Crystal record: SrScTe2F (P4/mmm)

SrScTe2F was modelled from SrScSe2F (P4/mmm) by replacing Se by Te.

Method
VASP relaxed the cell in HSE06, with PBE PAW potentials (F, Sc_sv, Sr_sv, Te_GW), a 520 eV cutoff, Gaussian smearing of 0.02 eV, 25% exact exchange screened at 0.2 1/Å, and energies, forces and stresses corrected to twice the k-points along each axis by r2SCAN's change. A copy was also relaxed with r2SCAN (VASP) and the machine-learned potential SevenNet-l3i5.

Computing times, on virtual CPUs of a shared AMD EPYC server
Method | k-points | One run
HSE06 (VASP) | 4×4×5 | 6.1 min on 16 CPUs
r2SCAN (VASP) | 5×5×6 | 3.5 min on 1 CPU
MVS (VASP) | 5×5×6 | 2.6 min on 1 CPU
CAM-B3LYP (VASP) | 3×3×4 | 5.1 min on 2 CPUs
SevenNet-l3i5 | n/a | under 1 s on 1 CPU
One run is the wall time to compute the 5-atom cell from scratch, at fixed geometry with those k-points, plus any analysis of its bands, orbitals and charges, which differs between methods. Semilocal runs correct the energies, forces and stresses of HSE06 (VASP) for a coarse k-mesh, and a single run's time leaves them out.

Spin-orbit coupling is left out of the properties listed below, though the crystal holds Te.

Structure
The crystal is tetragonal, P4/mmm (No. 123), with a = 5.737 Å, c = 4.135 Å. Its sites are F 1c (1/2, 1/2, 0); Sc 1d (1/2, 1/2, 1/2); Te 2e (0, 1/2, 1/2); Sr 1a (0, 0, 0). Sc has 2 F at 2.07 and 4 Te at 2.87 Å.

Properties
Property | HSE06 | r2SCAN | SevenNet-l3i5
Band gap (eV) | 0.82 | 0.42 | n/a
Formation energy (eV/atom) | −2.266 | −2.334 | −2.052
Volume per atom (Å³) | 27.22 | 27.38 | 27.99
Bulk modulus (GPa) | n/a | n/a | 46
Harmonic-mean electron mass (m_e) | n/a | 0.281 | n/a
Harmonic-mean hole mass (m_e) | n/a | 0.30 | n/a

In HSE06 the valence edge is mainly Te p; the conduction edge is mainly Sc d. CAM-B3LYP typically makes a semiconductor's gap 2.5 eV too wide. The hybrid CAM-B3LYP in the program VASP disagrees on the band gap, giving 3.32 eV. Local-orbital PBEsol in the program SIESTA disagrees on the band gap, giving 0.00 eV.

Stability
At 0 K, PBEsol in the program VASP finds no imaginary vibration at the zone centre, though SevenNet-l3i5 finds it unstable, with imaginary vibration at the zone centre (down to 54i cm⁻¹).